Relaxed structures: InGa4P2As3

Biaxial strain was applied to InGa4P2As3 in the (001) plane. Positive strain is tensile. Indices refer to the conventional cell of the ordered crystal (Imm2). On the tetragonal axes of the simpler crystal in which P and As aren't told apart, (001) is of the type {001}. The atoms and the rest of the lattice relaxed, so that the only stress is the imposed one.

InGa4P2As3 (Imm2), relaxed in PBEsol (VASP):
{"group": "Imm2", "cell": {"a": 3.99, "b": 4.0, "c": 28.361}, "sites": [["As", "2a", 0, 0, 0.3537], ["As", "2a", 0, 0, 0.553], ["As", "2a", 0, 0, 0.9531], ["Ga", "2b", 0, 0.5, 0.003], ["Ga", "2b", 0, 0.5, 0.1954], ["Ga", "2b", 0, 0.5, 0.403], ["Ga", "2b", 0, 0.5, 0.6028], ["In", "2b", 0, 0.5, 0.7955], ["P", "2a", 0, 0, 0.1491], ["P", "2a", 0, 0, 0.7413]]}

InGa4P2As3 (Imm2), -1.5% biaxial strain in the (001) plane, relaxed in HSE06 (VASP):
{"group": "Imm2", "cell": {"a": 3.944, "b": 3.952, "c": 28.832}, "sites": [["As", "2a", 0, 0, 0.3537], ["As", "2a", 0, 0, 0.5527], ["As", "2a", 0, 0, 0.953], ["Ga", "2b", 0, 0.5, 0.0029], ["Ga", "2b", 0, 0.5, 0.1955], ["Ga", "2b", 0, 0.5, 0.403], ["Ga", "2b", 0, 0.5, 0.6025], ["In", "2b", 0, 0.5, 0.7959], ["P", "2a", 0, 0, 0.149], ["P", "2a", 0, 0, 0.7416]]}

InGa4P2As3 (Imm2), -1.5% biaxial strain in the (001) plane, relaxed in PBEsol (VASP):
{"group": "Imm2", "cell": {"a": 3.93, "b": 3.94, "c": 28.756}, "sites": [["As", "2b", 0, 0.5, 0.3537], ["As", "2b", 0, 0.5, 0.5529], ["As", "2b", 0, 0.5, 0.9531], ["Ga", "2a", 0, 0, 0.003], ["Ga", "2a", 0, 0, 0.1954], ["Ga", "2a", 0, 0, 0.4031], ["Ga", "2a", 0, 0, 0.6028], ["In", "2a", 0, 0, 0.7956], ["P", "2b", 0, 0.5, 0.1491], ["P", "2b", 0, 0.5, 0.7413]]}

InGa4P2As3 (Imm2), -1.5% biaxial strain in the (001) plane, relaxed in r2SCAN (VASP):
{"group": "Imm2", "cell": {"a": 3.938, "b": 3.947, "c": 28.81}, "sites": [["As", "2b", 0, 0.5, 0.354], ["As", "2b", 0, 0.5, 0.5528], ["As", "2b", 0, 0.5, 0.9532], ["Ga", "2a", 0, 0, 0.003], ["Ga", "2a", 0, 0, 0.1953], ["Ga", "2a", 0, 0, 0.4032], ["Ga", "2a", 0, 0, 0.6025], ["In", "2a", 0, 0, 0.7958], ["P", "2b", 0, 0.5, 0.1489], ["P", "2b", 0, 0.5, 0.7413]]}

InGa4P2As3 (Imm2), -3% biaxial strain in the (001) plane, relaxed in HSE06 (VASP):
{"group": "Imm2", "cell": {"a": 3.883, "b": 3.892, "c": 29.166}, "sites": [["As", "2b", 0, 0.5, 0.3538], ["As", "2b", 0, 0.5, 0.5527], ["As", "2b", 0, 0.5, 0.953], ["Ga", "2a", 0, 0, 0.0028], ["Ga", "2a", 0, 0, 0.1955], ["Ga", "2a", 0, 0, 0.4031], ["Ga", "2a", 0, 0, 0.6025], ["In", "2a", 0, 0, 0.7959], ["P", "2b", 0, 0.5, 0.149], ["P", "2b", 0, 0.5, 0.7416]]}

InGa4P2As3 (Imm2), -3% biaxial strain in the (001) plane, relaxed in PBEsol (VASP):
{"group": "Imm2", "cell": {"a": 3.871, "b": 3.88, "c": 29.143}, "sites": [["As", "2b", 0, 0.5, 0.3538], ["As", "2b", 0, 0.5, 0.5529], ["As", "2b", 0, 0.5, 0.9531], ["Ga", "2a", 0, 0, 0.003], ["Ga", "2a", 0, 0, 0.1954], ["Ga", "2a", 0, 0, 0.4031], ["Ga", "2a", 0, 0, 0.6027], ["In", "2a", 0, 0, 0.7957], ["P", "2b", 0, 0.5, 0.149], ["P", "2b", 0, 0.5, 0.7413]]}

InGa4P2As3 (Imm2), -3% biaxial strain in the (001) plane, relaxed in r2SCAN (VASP):
{"group": "Imm2", "cell": {"a": 3.878, "b": 3.887, "c": 29.185}, "sites": [["As", "2b", 0, 0.5, 0.3541], ["As", "2b", 0, 0.5, 0.5527], ["As", "2b", 0, 0.5, 0.9532], ["Ga", "2a", 0, 0, 0.0029], ["Ga", "2a", 0, 0, 0.1954], ["Ga", "2a", 0, 0, 0.4032], ["Ga", "2a", 0, 0, 0.6025], ["In", "2a", 0, 0, 0.7959], ["P", "2b", 0, 0.5, 0.1489], ["P", "2b", 0, 0.5, 0.7414]]}

InGa4P2As3 (Imm2), -4.5% biaxial strain in the (001) plane, relaxed in HSE06 (VASP):
{"group": "Imm2", "cell": {"a": 3.823, "b": 3.832, "c": 29.532}, "sites": [["As", "2b", 0, 0.5, 0.3539], ["As", "2b", 0, 0.5, 0.5526], ["As", "2b", 0, 0.5, 0.953], ["Ga", "2a", 0, 0, 0.0028], ["Ga", "2a", 0, 0, 0.1955], ["Ga", "2a", 0, 0, 0.4031], ["Ga", "2a", 0, 0, 0.6024], ["In", "2a", 0, 0, 0.796], ["P", "2b", 0, 0.5, 0.1489], ["P", "2b", 0, 0.5, 0.7416]]}

InGa4P2As3 (Imm2), -4.5% biaxial strain in the (001) plane, relaxed in PBEsol (VASP):
{"group": "Imm2", "cell": {"a": 3.811, "b": 3.82, "c": 29.525}, "sites": [["As", "2a", 0, 0, 0.3539], ["As", "2a", 0, 0, 0.5528], ["As", "2a", 0, 0, 0.9531], ["Ga", "2b", 0, 0.5, 0.003], ["Ga", "2b", 0, 0.5, 0.1954], ["Ga", "2b", 0, 0.5, 0.4031], ["Ga", "2b", 0, 0.5, 0.6027], ["In", "2b", 0, 0.5, 0.7957], ["P", "2a", 0, 0, 0.149], ["P", "2a", 0, 0, 0.7413]]}

InGa4P2As3 (Imm2), -4.5% biaxial strain in the (001) plane, relaxed in r2SCAN (VASP):
{"group": "Imm2", "cell": {"a": 3.818, "b": 3.827, "c": 29.553}, "sites": [["As", "2a", 0, 0, 0.3541], ["As", "2a", 0, 0, 0.5527], ["As", "2a", 0, 0, 0.9532], ["Ga", "2b", 0, 0.5, 0.0029], ["Ga", "2b", 0, 0.5, 0.1954], ["Ga", "2b", 0, 0.5, 0.4032], ["Ga", "2b", 0, 0.5, 0.6024], ["In", "2b", 0, 0.5, 0.796], ["P", "2a", 0, 0, 0.1488], ["P", "2a", 0, 0, 0.7414]]}

InGa4P2As3 (Imm2), -4.5% biaxial strain in the (001) plane, other dimensions held, relaxed in HSE06 (VASP):
{"group": "Imm2", "cell": {"a": 3.823, "b": 3.832, "c": 28.463}, "sites": [["As", "2b", 0, 0.5, 0.354], ["As", "2b", 0, 0.5, 0.5527], ["As", "2b", 0, 0.5, 0.9531], ["Ga", "2a", 0, 0, 0.0029], ["Ga", "2a", 0, 0, 0.1954], ["Ga", "2a", 0, 0, 0.4032], ["Ga", "2a", 0, 0, 0.6025], ["In", "2a", 0, 0, 0.7959], ["P", "2b", 0, 0.5, 0.1489], ["P", "2b", 0, 0.5, 0.7414]]}

InGa4P2As3 (Imm2), -4.5% biaxial strain in the (001) plane, other dimensions held, relaxed in PBEsol (VASP):
{"group": "Imm2", "cell": {"a": 3.811, "b": 3.82, "c": 28.361}, "sites": [["As", "2b", 0, 0.5, 0.354], ["As", "2b", 0, 0.5, 0.5529], ["As", "2b", 0, 0.5, 0.9532], ["Ga", "2a", 0, 0, 0.003], ["Ga", "2a", 0, 0, 0.1953], ["Ga", "2a", 0, 0, 0.4032], ["Ga", "2a", 0, 0, 0.6028], ["In", "2a", 0, 0, 0.7956], ["P", "2b", 0, 0.5, 0.149], ["P", "2b", 0, 0.5, 0.7411]]}

InGa4P2As3 (Imm2), -4.5% biaxial strain in the (001) plane, other dimensions held, relaxed in r2SCAN (VASP):
{"group": "Imm2", "cell": {"a": 3.818, "b": 3.827, "c": 28.439}, "sites": [["As", "2b", 0, 0.5, 0.3542], ["As", "2b", 0, 0.5, 0.5528], ["As", "2b", 0, 0.5, 0.9533], ["Ga", "2a", 0, 0, 0.003], ["Ga", "2a", 0, 0, 0.1952], ["Ga", "2a", 0, 0, 0.4033], ["Ga", "2a", 0, 0, 0.6025], ["In", "2a", 0, 0, 0.7958], ["P", "2b", 0, 0.5, 0.1488], ["P", "2b", 0, 0.5, 0.7411]]}
